Relaxed structures: LiOH

In strained LiOH, one Li atom in 8 was replaced by Mn, Pd or Pb. All runs used one cell of 24 atoms, in which the atoms and the lattice normal to the strained plane relaxed.

LiOH (P4/nmm), under -1% of biaxial strain in the (001) plane, relaxed in PBE+D3(BJ) (VASP):
{"group": "P4/nmm", "origin": 2, "cell": {"a": 3.471, "c": 4.107}, "sites": [["H", "2c", 0.25, 0.25, 0.555], ["Li", "2a", 0.25, 0.75, 0], ["O", "2c", 0.25, 0.25, 0.791]]}

Mn substituting for Li in LiOH (P4/nmm), under -1% of biaxial strain in the (001) plane, 1 in 8, spin-polarized, relaxed in PBE+D3(BJ) (VASP):
{"group": "I-4m2", "cell": {"a": 6.943, "c": 8.274}, "sites": [["H", "8i", 0, 0.1817, 0.7331], ["H", "8i", 0, 0.2845, 0.1977], ["Li", "2b", 0, 0, 0.5], ["Li", "4f", 0, 0.5, 0.5663], ["Li", "8g", 0.2344, 0.2344, 0.5], ["Mn", "2a", 0, 0, 0], ["O", "8i", 0, 0.2318, 0.6222], ["O", "8i", 0, 0.2812, 0.0801]]}

Pd substituting for Li in LiOH (P4/nmm), under -1% of biaxial strain in the (001) plane, 1 in 8, spin-polarized, relaxed in PBE+D3(BJ) (VASP):
{"group": "I-4m2", "cell": {"a": 6.943, "c": 7.862}, "sites": [["H", "8i", 0, 0.182, 0.7483], ["H", "8i", 0, 0.2906, 0.2083], ["Li", "2b", 0, 0, 0.5], ["Li", "4f", 0, 0.5, 0.5741], ["Li", "8g", 0.2357, 0.2357, 0.5], ["O", "8i", 0, 0.2291, 0.6309], ["O", "8i", 0, 0.2985, 0.0849], ["Pd", "2a", 0, 0, 0]]}

Pb substituting for Li in LiOH (P4/nmm), under -1% of biaxial strain in the (001) plane, 1 in 8, spin-polarized, relaxed in PBE+D3(BJ) (VASP):
{"group": "I-4m2", "cell": {"a": 6.943, "c": 8.747}, "sites": [["H", "8i", 0, 0.1935, 0.7221], ["H", "8i", 0, 0.3063, 0.2073], ["Li", "2b", 0, 0, 0.5], ["Li", "4f", 0, 0.5, 0.5556], ["Li", "8g", 0.2299, 0.2299, 0.5], ["O", "8i", 0, 0.2343, 0.6152], ["O", "8i", 0, 0.3137, 0.0965], ["Pb", "2a", 0, 0, 0]]}
